Relaxed structures from a DFT study of interstitial Ta in MoS2 (P63/mmc)

They can include metastable forms and reference structures, such as a clean host or a free molecule. Learned potentials proposed many of the starting structures, and made any amorphous part.

A periodic cell (Mo18S36Ta, charge +3, atomic moments summing to 1.6 μB), relaxed in r2SCAN+rVV10:
55
Lattice="9.5196 0 0 4.7598 8.2442 0 0 0 12.4361" pbc="T T T"
S 1.602 0.927 1.622
S 4.757 0.918 1.585
S 7.914 0.957 1.593
S 3.17 3.667 1.582
S 6.35 3.671 1.576
S 9.519 3.68 1.593
S 4.784 6.383 1.599
S 7.942 6.412 1.596
S 11.1 6.414 1.589
Mo 3.188 1.845 3.138
Mo 6.323 1.844 3.135
Mo 4.755 4.557 3.135
Mo 7.929 4.58 3.147
Mo 11.105 4.582 3.144
Mo 9.519 7.331 3.146
Mo 12.678 7.323 3.144
Mo 9.515 1.86 3.168
Mo 6.366 7.314 3.174
S 1.599 0.929 4.702
S 4.762 0.928 4.699
S 7.92 0.923 4.691
S 3.179 3.667 4.699
S 6.335 3.661 4.699
S 9.52 3.677 4.708
S 4.754 6.402 4.693
S 7.942 6.41 4.713
S 11.115 6.42 4.699
S 3.165 1.824 7.73
S 6.337 1.834 7.717
S 9.525 1.842 7.736
S 4.759 4.568 7.721
S 7.943 4.583 7.731
S 11.099 4.577 7.73
S 6.359 7.321 7.738
S 9.516 7.316 7.73
S 12.68 7.316 7.727
Mo 1.602 0.922 9.284
Mo 4.761 0.913 9.284
Mo 7.913 0.93 9.256
Mo 3.174 3.662 9.286
Mo 6.35 3.664 9.283
Mo 9.523 3.687 9.295
Mo 4.764 6.385 9.261
Mo 7.955 6.4 9.295
Mo 11.09 6.399 9.291
S 3.18 1.831 10.84
S 6.337 1.832 10.834
S 9.497 1.859 10.831
S 4.76 4.564 10.837
S 11.109 4.577 10.847
S 6.365 7.29 10.836
S 9.522 7.326 10.844
S 12.676 7.317 10.806
S 7.929 4.573 10.854
Ta 14.274 8.241 12.433

A periodic cell (Mo18S36Ta, charge +1), relaxed in r2SCAN+rVV10:
55
Lattice="9.5196 0 0 4.7598 8.2442 0 0 0 12.4361" pbc="T T T"
Ta 9.575 0.185 0.509
S 1.936 1.021 1.382
S 4.64 6.302 1.425
S 7.716 0.988 1.567
S 9.494 3.65 1.617
S 6.292 3.687 1.637
S 7.924 6.409 1.592
S 11.021 6.41 1.603
S 4.746 0.969 1.671
S 3.184 3.7 1.66
Mo 9.467 1.747 3.114
Mo 6.301 7.424 3.056
Mo 12.615 7.357 3.114
Mo 3.179 1.895 3.241
Mo 6.276 1.895 3.239
Mo 4.757 4.591 3.225
Mo 7.883 4.568 3.171
Mo 11.081 4.593 3.165
Mo 9.474 7.343 3.171
S 1.534 0.926 4.681
S 7.905 0.927 4.709
S 9.495 3.633 4.683
S 7.845 6.439 4.668
S 11.076 6.433 4.709
S 4.755 6.512 4.653
S 4.725 0.913 4.791
S 3.141 3.731 4.77
S 6.325 3.709 4.78
S 3.17 1.831 7.801
S 6.334 1.838 7.792
S 9.529 1.847 7.825
S 4.761 4.572 7.797
S 7.956 4.592 7.83
S 11.087 4.582 7.829
S 6.364 7.326 7.815
S 9.518 7.306 7.822
S 12.673 7.31 7.793
Mo 7.917 0.908 9.327
Mo 4.759 6.41 9.338
Mo 1.601 0.913 9.367
Mo 4.762 0.913 9.356
Mo 3.171 3.668 9.357
Mo 6.357 3.668 9.36
Mo 9.523 3.676 9.403
Mo 7.94 6.414 9.39
Mo 11.105 6.408 9.388
S 3.19 1.838 10.906
S 6.344 1.826 10.903
S 9.487 1.761 10.93
S 4.763 4.577 10.903
S 7.92 4.575 10.944
S 11.118 4.577 10.942
S 6.298 7.329 10.94
S 9.521 7.336 10.937
S 12.727 7.349 10.91

A periodic cell (Mo18S36Ta, charge +1, atomic moments summing to 1.5 μB), relaxed in r2SCAN+rVV10:
55
Lattice="9.5196 0 0 4.7598 8.2442 0 0 0 12.4361" pbc="T T T"
S 4.759 0.916 1.597
S 3.171 3.667 1.6
S 6.348 3.669 1.592
S 9.521 3.667 1.611
S 7.934 6.417 1.612
S 11.111 6.42 1.615
S 1.55 0.908 1.674
S 7.967 0.929 1.667
S 4.776 6.434 1.663
Mo 3.186 1.837 3.152
Mo 6.323 1.841 3.154
Mo 9.51 1.892 3.243
Mo 4.756 4.56 3.155
Mo 7.941 4.587 3.166
Mo 11.099 4.584 3.165
Mo 6.378 7.298 3.234
Mo 9.517 7.329 3.165
Mo 12.668 7.313 3.216
S 1.607 0.93 4.745
S 4.761 0.927 4.716
S 7.907 0.93 4.744
S 3.179 3.661 4.712
S 6.341 3.663 4.712
S 4.756 6.386 4.742
S 7.964 6.401 4.749
S 11.089 6.407 4.739
S 9.521 3.709 4.753
S 3.19 1.837 7.691
S 6.315 1.843 7.68
S 9.524 1.858 7.687
S 4.758 4.536 7.677
S 7.938 4.581 7.718
S 11.1 4.583 7.717
S 6.372 7.314 7.686
S 9.517 7.317 7.713
S 12.672 7.314 7.684
Mo 1.611 0.931 9.213
Mo 7.9 0.946 9.195
Mo 4.769 6.352 9.187
Mo 4.762 0.915 9.264
Mo 3.18 3.66 9.264
Mo 6.338 3.658 9.263
Mo 9.523 3.684 9.274
Mo 7.955 6.403 9.276
Mo 11.092 6.407 9.277
S 3.168 1.824 10.815
S 6.345 1.827 10.817
S 9.503 1.809 10.765
S 4.758 4.577 10.819
S 7.931 4.574 10.837
S 11.108 4.577 10.83
S 6.312 7.316 10.763
S 9.52 7.328 10.832
S 12.728 7.336 10.755
Ta 9.517 0.002 12.433

A periodic cell (Mo18S36Ta, charge +1, atomic moments summing to 3.2 μB), relaxed in r2SCAN+rVV10:
55
Lattice="9.5196 0 0 4.7598 8.2442 0 0 0 12.4361" pbc="T T T"
S 4.768 0.926 1.624
S 3.176 3.672 1.621
S 6.35 3.67 1.617
S 9.522 3.671 1.628
S 7.938 6.418 1.629
S 11.103 6.416 1.631
S 1.571 0.909 1.666
S 7.947 0.916 1.653
S 4.764 6.436 1.657
Mo 3.182 1.84 3.167
Mo 6.339 1.837 3.185
Mo 9.512 1.86 3.223
Mo 4.754 4.568 3.177
Mo 7.931 4.585 3.178
Mo 11.104 4.579 3.18
Mo 6.37 7.308 3.225
Mo 9.512 7.331 3.183
Mo 12.671 7.323 3.221
S 1.606 0.929 4.747
S 4.76 0.931 4.732
S 3.178 3.663 4.732
S 6.337 3.665 4.731
S 9.521 3.689 4.748
S 11.091 6.408 4.749
S 7.922 0.928 4.761
S 4.759 6.401 4.753
S 7.953 6.405 4.755
S 3.188 1.836 7.68
S 6.326 1.839 7.674
S 9.52 1.844 7.676
S 4.758 4.555 7.681
S 7.942 4.579 7.698
S 11.101 4.581 7.697
S 6.357 7.316 7.669
S 9.518 7.313 7.697
S 12.673 7.315 7.683
Mo 1.608 0.921 9.209
Mo 4.767 0.913 9.247
Mo 7.909 0.936 9.205
Mo 3.175 3.665 9.25
Mo 4.767 6.385 9.207
Mo 7.94 6.407 9.245
Mo 6.348 3.659 9.251
Mo 9.525 3.676 9.252
Mo 11.096 6.404 9.263
S 3.176 1.828 10.799
S 6.341 1.827 10.801
S 9.516 1.809 10.771
S 4.757 4.573 10.801
S 7.929 4.574 10.813
S 11.103 4.573 10.808
S 6.331 7.328 10.777
S 9.511 7.318 10.805
S 12.707 7.335 10.764
Ta 9.517 0.002 12.432

A periodic cell (Mo18S36Ta, charge -1), relaxed in r2SCAN+rVV10:
55
Lattice="9.5196 0 0 4.7598 8.2442 0 0 0 12.4361" pbc="T T T"
S 4.769 0.918 1.597
S 3.173 3.677 1.6
S 6.35 3.675 1.591
S 9.52 3.653 1.607
S 7.923 6.421 1.614
S 11.117 6.424 1.629
S 1.536 0.886 1.677
S 8 0.873 1.68
S 4.754 6.503 1.678
Mo 3.192 1.841 3.154
Mo 6.33 1.847 3.159
Mo 4.76 4.568 3.158
Mo 7.95 4.588 3.161
Mo 11.086 4.581 3.167
Mo 9.511 7.323 3.169
Mo 9.52 1.897 3.255
Mo 6.399 7.301 3.26
Mo 12.634 7.297 3.275
S 4.766 0.926 4.713
S 3.181 3.667 4.712
S 6.347 3.67 4.706
S 1.62 0.938 4.756
S 7.908 0.944 4.759
S 9.518 3.711 4.758
S 4.766 6.383 4.758
S 7.976 6.388 4.763
S 11.05 6.385 4.767
S 3.225 1.858 7.669
S 6.298 1.858 7.66
S 9.522 1.861 7.672
S 4.76 4.532 7.671
S 7.935 4.576 7.726
S 11.099 4.576 7.718
S 6.375 7.303 7.672
S 9.512 7.318 7.716
S 12.663 7.305 7.67
Mo 1.642 0.942 9.165
Mo 7.878 0.95 9.16
Mo 4.765 6.346 9.173
Mo 4.771 0.92 9.261
Mo 3.192 3.667 9.264
Mo 6.327 3.654 9.265
Mo 9.522 3.676 9.272
Mo 7.95 6.399 9.274
Mo 11.087 6.404 9.271
S 12.749 7.366 10.749
S 9.517 1.738 10.752
S 3.165 1.822 10.802
S 6.358 1.822 10.814
S 4.761 4.591 10.823
S 7.928 4.566 10.838
S 11.107 4.572 10.832
S 9.516 7.326 10.834
S 6.281 7.366 10.751
Ta 14.247 8.238 12.432

A periodic cell (Mo18S36Ta, charge -1, atomic moments summing to 1.5 μB), relaxed in r2SCAN+rVV10:
55
Lattice="9.5196 0 0 4.7598 8.2442 0 0 0 12.4361" pbc="T T T"
S 4.761 0.926 1.601
S 7.959 0.924 1.648
S 3.173 3.663 1.599
S 6.342 3.668 1.601
S 9.52 3.671 1.596
S 7.938 6.416 1.603
S 11.107 6.42 1.604
S 1.545 0.887 1.653
S 4.78 6.446 1.651
Mo 3.186 1.839 3.161
Mo 6.336 1.83 3.172
Mo 9.513 1.895 3.229
Mo 4.743 4.57 3.163
Mo 7.945 4.59 3.162
Mo 11.099 4.581 3.158
Mo 6.399 7.292 3.238
Mo 9.513 7.33 3.165
Mo 12.658 7.316 3.216
S 1.604 0.928 4.744
S 4.761 0.929 4.721
S 3.173 3.664 4.717
S 6.338 3.666 4.712
S 9.524 3.708 4.744
S 4.757 6.4 4.743
S 11.085 6.405 4.737
S 7.924 0.929 4.752
S 7.972 6.395 4.756
S 3.196 1.84 7.694
S 6.309 1.85 7.672
S 9.525 1.843 7.688
S 4.757 4.539 7.687
S 7.942 4.579 7.716
S 11.108 4.577 7.711
S 6.356 7.317 7.681
S 9.516 7.317 7.707
S 12.677 7.316 7.685
Mo 1.624 0.929 9.217
Mo 7.877 0.955 9.191
Mo 4.768 6.349 9.203
Mo 4.768 0.916 9.265
Mo 3.183 3.663 9.273
Mo 6.336 3.653 9.267
Mo 9.534 3.675 9.266
Mo 7.943 6.412 9.258
Mo 11.091 6.404 9.263
S 3.175 1.826 10.826
S 6.342 1.828 10.828
S 9.502 1.801 10.777
S 4.761 4.574 10.835
S 7.938 4.575 10.829
S 11.106 4.582 10.828
S 6.324 7.322 10.786
S 9.519 7.318 10.825
S 12.725 7.353 10.773
Ta 14.252 8.237 12.426

A periodic cell (Mo18S36Ta, charge -3), relaxed in r2SCAN+rVV10:
55
Lattice="9.5196 0 0 4.7598 8.2442 0 0 0 12.4361" pbc="T T T"
Ta 3.048 1.4 0.537
S 1.04 0.776 1.298
S 3.172 3.507 1.561
S 6.367 3.678 1.637
S 9.517 3.687 1.629
S 4.73 6.355 1.624
S 11.145 6.392 1.625
S 7.963 6.499 1.586
S 4.943 0.905 1.676
S 7.871 0.96 1.703
Mo 6.31 7.396 3.109
Mo 9.482 1.872 3.229
Mo 4.778 4.547 3.202
Mo 7.938 4.636 3.174
Mo 11.105 4.56 3.192
Mo 9.595 7.327 3.213
Mo 12.695 7.31 3.193
Mo 3.304 1.817 3.345
Mo 6.367 1.902 3.296
S 1.604 0.947 4.706
S 9.51 3.714 4.745
S 4.807 6.44 4.709
S 7.913 6.487 4.694
S 4.844 0.882 4.847
S 7.964 0.905 4.793
S 3.181 3.703 4.772
S 6.39 3.762 4.786
S 11.141 6.391 4.754
S 3.172 1.842 7.673
S 9.498 1.843 7.679
S 6.387 1.868 7.677
S 4.782 4.606 7.686
S 7.936 4.593 7.712
S 11.089 4.599 7.687
S 6.338 7.312 7.672
S 9.523 7.288 7.676
S 12.689 7.316 7.701
Mo 1.554 0.891 9.202
Mo 4.809 0.889 9.171
Mo 7.938 0.91 9.248
Mo 3.174 3.723 9.199
Mo 6.351 3.693 9.256
Mo 9.536 3.674 9.255
Mo 4.772 6.425 9.258
Mo 7.923 6.443 9.26
Mo 11.101 6.406 9.252
S 3.193 1.824 10.727
S 6.332 1.826 10.787
S 9.529 1.826 10.786
S 4.747 4.588 10.809
S 7.939 4.592 10.811
S 11.122 4.577 10.815
S 12.686 7.331 10.823
S 6.372 7.377 10.84
S 9.507 7.375 10.816

A periodic cell (Mo18S36Ta, charge -3, atomic moments summing to 1.7 μB), relaxed in r2SCAN+rVV10:
55
Lattice="9.5196 0 0 4.7598 8.2442 0 0 0 12.4361" pbc="T T T"
Ta 3.03 1.402 0.56
S 1.023 0.764 1.312
S 3.163 3.561 1.511
S 6.353 3.681 1.636
S 9.512 3.687 1.622
S 4.73 6.358 1.62
S 11.148 6.399 1.619
S 7.963 6.478 1.6
S 4.946 0.884 1.655
S 7.862 0.96 1.698
Mo 6.311 7.369 3.114
Mo 9.47 1.872 3.209
Mo 4.766 4.569 3.206
Mo 7.937 4.623 3.172
Mo 11.111 4.565 3.179
Mo 9.591 7.316 3.212
Mo 12.7 7.31 3.194
Mo 3.345 1.846 3.316
Mo 6.36 1.895 3.29
S 1.629 0.961 4.661
S 9.52 3.709 4.735
S 4.805 6.444 4.72
S 7.922 6.473 4.699
S 4.845 0.872 4.838
S 7.964 0.909 4.79
S 3.179 3.707 4.764
S 6.385 3.756 4.783
S 11.141 6.39 4.752
S 3.17 1.849 7.688
S 9.51 1.847 7.689
S 6.385 1.855 7.681
S 4.791 4.605 7.694
S 7.934 4.588 7.71
S 11.077 4.603 7.691
S 6.342 7.309 7.683
S 9.522 7.298 7.681
S 12.689 7.319 7.709
Mo 1.561 0.883 9.215
Mo 4.805 0.892 9.184
Mo 3.17 3.74 9.205
Mo 7.944 0.911 9.252
Mo 6.36 3.681 9.259
Mo 9.524 3.682 9.263
Mo 4.77 6.424 9.266
Mo 7.932 6.43 9.262
Mo 11.097 6.414 9.259
S 3.195 1.857 10.746
S 6.337 1.817 10.796
S 9.532 1.83 10.793
S 4.752 4.582 10.807
S 7.935 4.59 10.822
S 11.112 4.582 10.818
S 12.688 7.33 10.824
S 6.364 7.35 10.835
S 9.508 7.37 10.817

A periodic cell (Mo18S36Ta, charge +5), relaxed in r2SCAN+rVV10:
55
Lattice="9.5196 0 0 4.7598 8.2442 0 0 0 12.4361" pbc="T T T"
Ta 9.517 0.01 0.008
S 4.758 0.92 1.524
S 1.661 0.958 1.478
S 7.853 0.968 1.467
S 3.171 3.668 1.521
S 6.352 3.672 1.506
S 9.525 3.705 1.511
S 4.765 6.328 1.47
S 7.965 6.405 1.514
S 11.08 6.403 1.517
Mo 9.515 1.845 3.024
Mo 6.356 7.319 3.032
Mo 12.682 7.325 3.03
Mo 3.187 1.844 3.071
Mo 6.326 1.848 3.066
Mo 4.76 4.556 3.066
Mo 7.926 4.579 3.073
Mo 11.108 4.581 3.081
Mo 9.518 7.335 3.083
S 1.57 0.913 4.593
S 4.764 0.932 4.644
S 7.947 0.917 4.593
S 9.517 3.646 4.619
S 3.183 3.667 4.644
S 6.343 3.664 4.642
S 4.761 6.427 4.595
S 7.914 6.423 4.625
S 11.132 6.43 4.627
S 3.148 1.813 7.801
S 6.366 1.819 7.805
S 9.516 1.818 7.836
S 4.762 4.594 7.805
S 7.938 4.581 7.789
S 11.094 4.578 7.786
S 6.335 7.327 7.834
S 9.514 7.31 7.788
S 12.705 7.331 7.835
Mo 4.76 0.909 9.347
Mo 3.17 3.663 9.347
Mo 1.597 0.919 9.397
Mo 7.924 0.923 9.399
Mo 6.353 3.665 9.355
Mo 9.519 3.689 9.366
Mo 4.764 6.395 9.396
Mo 7.952 6.397 9.366
Mo 11.092 6.401 9.361
S 3.198 1.841 10.911
S 6.313 1.839 10.915
S 4.754 4.542 10.915
S 7.925 4.573 10.924
S 11.109 4.576 10.909
S 9.521 7.324 10.907
S 9.516 1.915 10.961
S 6.411 7.279 10.961
S 12.63 7.284 10.952

A periodic cell (Mo18S36Ta, charge -2, atomic moments summing to 0.8 μB), relaxed in r2SCAN+rVV10:
55
Lattice="9.5196 0 0 4.7598 8.2442 0 0 0 12.4361" pbc="T T T"
Ta 3.01 1.383 0.566
S 0.998 0.765 1.304
S 3.166 3.527 1.552
S 6.362 3.681 1.629
S 9.514 3.688 1.618
S 4.733 6.354 1.619
S 11.148 6.397 1.615
S 7.966 6.491 1.579
S 4.946 0.892 1.657
S 7.857 0.959 1.69
Mo 6.318 7.376 3.102
Mo 9.466 1.872 3.205
Mo 4.781 4.557 3.2
Mo 7.941 4.632 3.163
Mo 11.108 4.563 3.172
Mo 9.593 7.323 3.201
Mo 12.698 7.313 3.187
Mo 3.333 1.832 3.317
Mo 6.365 1.901 3.286
S 1.616 0.955 4.666
S 9.519 3.713 4.731
S 4.811 6.443 4.707
S 11.143 6.39 4.743
S 7.922 6.481 4.689
S 4.848 0.877 4.837
S 7.965 0.91 4.785
S 3.182 3.708 4.762
S 6.393 3.762 4.779
S 3.173 1.844 7.689
S 9.51 1.841 7.693
S 6.382 1.859 7.683
S 4.787 4.607 7.694
S 7.935 4.586 7.715
S 11.086 4.596 7.694
S 6.344 7.325 7.702
S 9.522 7.294 7.681
S 12.69 7.321 7.712
Mo 1.564 0.916 9.237
Mo 4.805 0.89 9.184
Mo 3.175 3.725 9.212
Mo 7.937 0.919 9.257
Mo 6.351 3.68 9.261
Mo 9.529 3.669 9.265
Mo 4.77 6.424 9.269
Mo 7.937 6.43 9.269
Mo 11.097 6.411 9.259
S 3.207 1.856 10.746
S 6.331 1.821 10.798
S 9.52 1.834 10.805
S 4.751 4.587 10.814
S 7.936 4.585 10.823
S 11.116 4.579 10.822
S 12.686 7.332 10.824
S 6.365 7.355 10.835
S 9.51 7.367 10.819

A periodic cell (Mo18S36Ta, charge -2, atomic moments summing to 2.4 μB), relaxed in r2SCAN+rVV10:
55
Lattice="9.5196 0 0 4.7598 8.2442 0 0 0 12.4361" pbc="T T T"
Ta 3.03 1.354 0.558
S 1.01 0.753 1.299
S 3.172 3.559 1.504
S 6.363 3.676 1.637
S 9.515 3.691 1.619
S 4.724 6.36 1.621
S 11.14 6.4 1.625
S 7.962 6.479 1.59
S 4.96 0.891 1.675
S 7.867 0.962 1.689
Mo 6.316 7.367 3.107
Mo 9.472 1.87 3.202
Mo 4.769 4.56 3.198
Mo 7.939 4.63 3.168
Mo 11.116 4.561 3.176
Mo 9.574 7.321 3.212
Mo 12.691 7.321 3.192
Mo 3.325 1.85 3.299
Mo 6.383 1.896 3.292
S 1.624 0.954 4.657
S 9.523 3.711 4.73
S 4.802 6.441 4.708
S 11.134 6.387 4.742
S 7.92 6.473 4.702
S 4.841 0.888 4.83
S 7.973 0.91 4.793
S 3.183 3.709 4.76
S 6.386 3.758 4.776
S 3.17 1.848 7.691
S 9.51 1.844 7.693
S 6.376 1.852 7.688
S 4.787 4.606 7.697
S 7.935 4.591 7.714
S 11.08 4.604 7.694
S 6.344 7.309 7.687
S 9.522 7.307 7.696
S 12.691 7.321 7.713
Mo 1.561 0.885 9.217
Mo 4.8 0.907 9.205
Mo 3.172 3.734 9.212
Mo 7.942 0.913 9.256
Mo 6.363 3.678 9.264
Mo 9.524 3.68 9.263
Mo 4.772 6.425 9.269
Mo 7.931 6.428 9.267
Mo 11.103 6.415 9.265
S 3.183 1.871 10.739
S 6.342 1.824 10.803
S 9.529 1.829 10.794
S 4.756 4.583 10.808
S 7.937 4.587 10.825
S 11.11 4.583 10.817
S 6.367 7.349 10.834
S 12.69 7.329 10.826
S 9.512 7.36 10.82

A periodic cell (Mo18S36Ta, atomic moments summing to 0.8 μB), relaxed in r2SCAN+rVV10:
55
Lattice="9.5196 0 0 4.7598 8.2442 0 0 0 12.4361" pbc="T T T"
Ta 9.509 0.165 0.542
S 1.889 1.021 1.39
S 4.717 6.266 1.393
S 7.69 1.02 1.555
S 9.496 3.648 1.632
S 7.93 6.414 1.602
S 11.047 6.417 1.619
S 4.745 0.967 1.678
S 3.183 3.692 1.665
S 6.29 3.688 1.655
Mo 9.464 1.749 3.135
Mo 6.303 7.415 3.071
Mo 12.64 7.388 3.126
Mo 3.171 1.885 3.245
Mo 4.741 4.586 3.242
Mo 7.887 4.574 3.183
Mo 11.084 4.583 3.174
Mo 9.481 7.342 3.178
Mo 6.267 1.9 3.265
S 1.532 0.92 4.693
S 7.899 0.933 4.727
S 9.494 3.641 4.699
S 7.857 6.442 4.678
S 11.092 6.431 4.704
S 4.748 6.513 4.66
S 4.715 0.904 4.8
S 3.131 3.717 4.781
S 6.328 3.724 4.794
S 3.176 1.834 7.789
S 6.336 1.838 7.786
S 9.526 1.846 7.812
S 4.76 4.573 7.787
S 7.953 4.588 7.817
S 11.088 4.586 7.819
S 6.36 7.322 7.795
S 9.522 7.307 7.809
S 12.674 7.316 7.79
Mo 1.601 0.907 9.344
Mo 4.764 0.912 9.347
Mo 7.92 0.911 9.327
Mo 3.17 3.671 9.347
Mo 6.357 3.669 9.349
Mo 4.761 6.412 9.33
Mo 9.524 3.674 9.387
Mo 7.938 6.415 9.369
Mo 11.106 6.411 9.378
S 9.509 1.749 10.927
S 3.185 1.835 10.895
S 6.343 1.83 10.896
S 4.761 4.576 10.891
S 7.923 4.578 10.93
S 11.114 4.577 10.934
S 6.306 7.335 10.922
S 9.517 7.334 10.929
S 12.735 7.352 10.914

A periodic cell (Mo18S36Ta, atomic moments summing to 2.3 μB), relaxed in r2SCAN+rVV10:
55
Lattice="9.5196 0 0 4.7598 8.2442 0 0 0 12.4361" pbc="T T T"
S 4.763 0.924 1.605
S 3.175 3.664 1.606
S 6.342 3.665 1.604
S 9.522 3.675 1.605
S 4.777 6.427 1.649
S 7.941 6.415 1.606
S 11.105 6.418 1.609
S 1.553 0.908 1.663
S 7.96 0.934 1.651
Mo 3.183 1.835 3.158
Mo 6.332 1.83 3.175
Mo 9.508 1.894 3.234
Mo 4.748 4.563 3.172
Mo 7.941 4.59 3.166
Mo 11.103 4.582 3.164
Mo 6.383 7.292 3.226
Mo 9.514 7.333 3.167
Mo 12.677 7.321 3.207
S 1.599 0.924 4.742
S 4.757 0.927 4.724
S 3.172 3.658 4.72
S 6.338 3.663 4.718
S 9.523 3.709 4.749
S 4.755 6.396 4.745
S 7.963 6.402 4.75
S 11.094 6.411 4.733
S 7.92 0.924 4.753
S 3.186 1.833 7.697
S 6.316 1.842 7.679
S 9.524 1.848 7.685
S 4.757 4.536 7.68
S 7.941 4.582 7.711
S 11.108 4.585 7.709
S 6.359 7.321 7.678
S 9.52 7.317 7.706
S 12.68 7.32 7.687
Mo 1.603 0.923 9.223
Mo 7.896 0.953 9.203
Mo 4.772 6.35 9.195
Mo 4.766 0.911 9.263
Mo 3.177 3.663 9.266
Mo 6.338 3.654 9.264
Mo 9.531 3.681 9.258
Mo 7.946 6.414 9.255
Mo 11.096 6.409 9.27
S 3.175 1.826 10.82
S 6.339 1.828 10.823
S 9.504 1.818 10.78
S 4.757 4.57 10.824
S 7.937 4.578 10.826
S 11.104 4.58 10.823
S 6.319 7.311 10.781
S 9.517 7.32 10.824
S 12.724 7.335 10.765
Ta 9.508 0 12.432

A periodic cell (Mo18S36Ta, charge +2, atomic moments summing to 2.3 μB), relaxed in r2SCAN+rVV10:
55
Lattice="9.5196 0 0 4.7598 8.2442 0 0 0 12.4361" pbc="T T T"
S 4.761 0.919 1.609
S 3.172 3.672 1.608
S 6.352 3.673 1.6
S 9.521 3.666 1.625
S 7.931 6.419 1.627
S 11.111 6.42 1.631
S 1.575 0.913 1.678
S 7.948 0.914 1.674
S 4.761 6.435 1.675
Mo 3.19 1.845 3.162
Mo 6.327 1.846 3.161
Mo 9.516 1.861 3.23
Mo 4.76 4.561 3.161
Mo 7.932 4.582 3.173
Mo 11.103 4.581 3.175
Mo 6.368 7.315 3.232
Mo 9.516 7.33 3.176
Mo 12.666 7.316 3.232
S 1.613 0.935 4.749
S 4.764 0.93 4.723
S 3.183 3.666 4.723
S 6.34 3.664 4.721
S 9.52 3.691 4.747
S 7.955 6.403 4.749
S 7.91 0.935 4.75
S 4.761 6.389 4.75
S 11.085 6.403 4.75
S 3.194 1.841 7.679
S 6.324 1.841 7.68
S 9.518 1.855 7.679
S 4.759 4.553 7.683
S 7.939 4.58 7.709
S 11.095 4.578 7.707
S 6.369 7.309 7.679
S 9.515 7.315 7.706
S 12.666 7.309 7.681
Mo 1.612 0.928 9.197
Mo 7.911 0.93 9.197
Mo 4.763 6.383 9.199
Mo 4.763 0.915 9.254
Mo 3.176 3.663 9.254
Mo 6.347 3.662 9.256
Mo 9.519 3.683 9.268
Mo 7.952 6.398 9.268
Mo 11.088 6.399 9.267
S 3.168 1.824 10.799
S 6.348 1.825 10.803
S 9.518 1.81 10.754
S 4.758 4.578 10.804
S 7.926 4.571 10.83
S 11.107 4.572 10.822
S 6.331 7.331 10.756
S 9.517 7.326 10.82
S 12.704 7.331 10.751
Ta 14.278 8.243 12.433

A periodic cell (Mo18S36Ta, charge +4, atomic moments summing to 0.8 μB), relaxed in r2SCAN+rVV10:
55
Lattice="9.5196 0 0 4.7598 8.2442 0 0 0 12.4361" pbc="T T T"
S 7.884 0.962 1.539
S 1.637 0.902 1.586
S 4.75 0.922 1.586
S 3.167 3.671 1.578
S 6.343 3.675 1.571
S 9.519 3.692 1.578
S 4.81 6.378 1.581
S 7.95 6.41 1.595
S 11.088 6.412 1.582
Mo 3.179 1.849 3.138
Mo 6.323 1.847 3.127
Mo 9.515 1.848 3.116
Mo 4.751 4.559 3.133
Mo 7.925 4.577 3.145
Mo 11.105 4.581 3.14
Mo 12.685 7.328 3.112
Mo 6.373 7.312 3.176
Mo 9.518 7.335 3.15
S 1.583 0.932 4.691
S 4.761 0.937 4.701
S 7.933 0.924 4.666
S 3.174 3.671 4.703
S 6.332 3.662 4.7
S 9.518 3.654 4.689
S 4.748 6.409 4.689
S 7.946 6.407 4.718
S 11.124 6.427 4.691
S 3.155 1.817 7.739
S 6.333 1.837 7.711
S 9.531 1.835 7.74
S 4.761 4.59 7.74
S 7.947 4.583 7.729
S 11.104 4.573 7.726
S 9.518 7.307 7.728
S 12.696 7.312 7.738
S 6.346 7.321 7.764
Mo 1.595 0.916 9.318
Mo 4.761 0.909 9.279
Mo 7.906 0.933 9.254
Mo 3.174 3.663 9.289
Mo 6.354 3.668 9.284
Mo 9.528 3.685 9.296
Mo 4.764 6.396 9.313
Mo 7.955 6.397 9.302
Mo 11.1 6.395 9.291
S 3.191 1.833 10.847
S 6.329 1.834 10.834
S 9.469 1.866 10.849
S 9.529 7.322 10.843
S 12.641 7.342 10.843
S 4.76 4.553 10.851
S 7.936 4.569 10.858
S 11.112 4.573 10.851
S 6.394 7.283 10.891
Ta 14.278 8.243 12.434

A periodic cell (Mo18S36Ta, charge +4, atomic moments summing to 0.8 μB), relaxed in r2SCAN+rVV10:
55
Lattice="9.5196 0 0 4.7598 8.2442 0 0 0 12.4361" pbc="T T T"
S 1.564 0.935 1.544
S 4.768 0.941 1.549
S 3.155 3.682 1.538
S 9.515 3.673 1.55
S 4.731 6.422 1.537
S 7.922 6.441 1.523
S 11.108 6.417 1.542
S 7.92 0.926 1.572
S 6.322 3.676 1.553
Mo 3.158 1.845 3.096
Mo 6.327 1.841 3.13
Mo 9.516 1.836 3.113
Mo 4.715 4.602 3.103
Mo 7.919 4.625 3.068
Mo 11.101 4.593 3.109
Mo 6.324 7.337 3.092
Mo 9.511 7.338 3.092
Mo 12.677 7.314 3.114
S 6.32 3.751 4.643
S 7.924 6.446 4.64
S 1.591 0.92 4.652
S 4.732 0.92 4.65
S 7.936 0.88 4.69
S 3.157 3.672 4.655
S 9.502 3.711 4.657
S 4.751 6.424 4.663
S 11.089 6.418 4.656
Ta 7.819 2.755 6.252
S 3.121 1.844 7.815
S 6.284 1.777 7.826
S 9.493 1.8 7.802
S 4.687 4.597 7.812
S 11.069 4.599 7.82
S 7.89 4.65 7.784
S 6.288 7.338 7.804
S 9.47 7.342 7.816
S 12.643 7.315 7.823
Mo 6.292 3.681 9.344
Mo 9.482 3.681 9.349
Mo 1.559 0.917 9.363
Mo 4.692 0.923 9.367
Mo 7.894 0.894 9.391
Mo 3.126 3.672 9.373
Mo 4.718 6.424 9.373
Mo 7.883 6.448 9.356
Mo 11.054 6.427 9.378
S 3.119 1.837 10.934
S 6.293 1.843 10.914
S 9.481 1.843 10.916
S 4.723 4.581 10.919
S 7.881 4.591 10.898
S 11.043 4.583 10.923
S 6.306 7.34 10.929
S 9.454 7.342 10.932
S 12.646 7.325 10.941
